Relaxed structures: Ni3Ge

In Ni3Ge, one Ge atom in 8 was replaced by Be, Nb or Rh. All runs used one cell of 32 atoms, in which the atoms and the lattice relaxed.

Be substituting for Ge in Ni3Ge (Pm-3m), 1 in 8, spin-polarized, relaxed in r2SCAN:
{"group": "Pm-3m", "cell": {"a": 7.036}, "sites": [["Be", "1a", 0, 0, 0], ["Ge", "1b", 0.5, 0.5, 0.5], ["Ge", "3c", 0, 0.5, 0.5], ["Ge", "3d", 0, 0, 0.5], ["Ni", "12i", 0, 0.2459, 0.2459], ["Ni", "12j", 0.2492, 0.2492, 0.5]]}

Be substituting for Ge in Ni3Ge (Pm-3m), 1 in 8, spin-polarized, relaxed in PBEsol:
{"group": "Pm-3m", "cell": {"a": 7.019}, "sites": [["Be", "1a", 0, 0, 0], ["Ge", "1b", 0.5, 0.5, 0.5], ["Ge", "3c", 0, 0.5, 0.5], ["Ge", "3d", 0, 0, 0.5], ["Ni", "12i", 0, 0.2462, 0.2462], ["Ni", "12j", 0.2493, 0.2493, 0.5]]}

Nb substituting for Ge in Ni3Ge (Pm-3m), 1 in 8, relaxed in r2SCAN:
{"group": "Pm-3m", "cell": {"a": 7.093}, "sites": [["Ge", "1b", 0.5, 0.5, 0.5], ["Ge", "3c", 0, 0.5, 0.5], ["Ge", "3d", 0, 0, 0.5], ["Nb", "1a", 0, 0, 0], ["Ni", "12i", 0, 0.2522, 0.2522], ["Ni", "12j", 0.2512, 0.2512, 0.5]]}

Nb substituting for Ge in Ni3Ge (Pm-3m), 1 in 8, relaxed in PBEsol:
{"group": "Pm-3m", "cell": {"a": 7.077}, "sites": [["Ge", "1b", 0.5, 0.5, 0.5], ["Ge", "3c", 0, 0.5, 0.5], ["Ge", "3d", 0, 0, 0.5], ["Nb", "1a", 0, 0, 0], ["Ni", "12i", 0, 0.252, 0.252], ["Ni", "12j", 0.2511, 0.2511, 0.5]]}

Rh substituting for Ge in Ni3Ge (Pm-3m), 1 in 8, relaxed in r2SCAN:
{"group": "Pm-3m", "cell": {"a": 7.077}, "sites": [["Ge", "1b", 0.5, 0.5, 0.5], ["Ge", "3c", 0, 0.5, 0.5], ["Ge", "3d", 0, 0, 0.5], ["Ni", "12i", 0, 0.2519, 0.2519], ["Ni", "12j", 0.2509, 0.2509, 0.5], ["Rh", "1a", 0, 0, 0]]}

Rh substituting for Ge in Ni3Ge (Pm-3m), 1 in 8, relaxed in PBEsol:
{"group": "Pm-3m", "cell": {"a": 7.061}, "sites": [["Ge", "1b", 0.5, 0.5, 0.5], ["Ge", "3c", 0, 0.5, 0.5], ["Ge", "3d", 0, 0, 0.5], ["Ni", "12i", 0, 0.2515, 0.2515], ["Ni", "12j", 0.2507, 0.2507, 0.5], ["Rh", "1a", 0, 0, 0]]}

Rh substituting for Ge in Ni3Ge (Pm-3m), 1 in 8, relaxed in HSE06:
{"group": "Pm-3m", "cell": {"a": 7.07}, "sites": [["Ge", "1b", 0.5, 0.5, 0.5], ["Ge", "3c", 0, 0.5, 0.5], ["Ge", "3d", 0, 0, 0.5], ["Ni", "12i", 0, 0.2525, 0.2525], ["Ni", "12j", 0.251, 0.251, 0.5], ["Rh", "1a", 0, 0, 0]]}
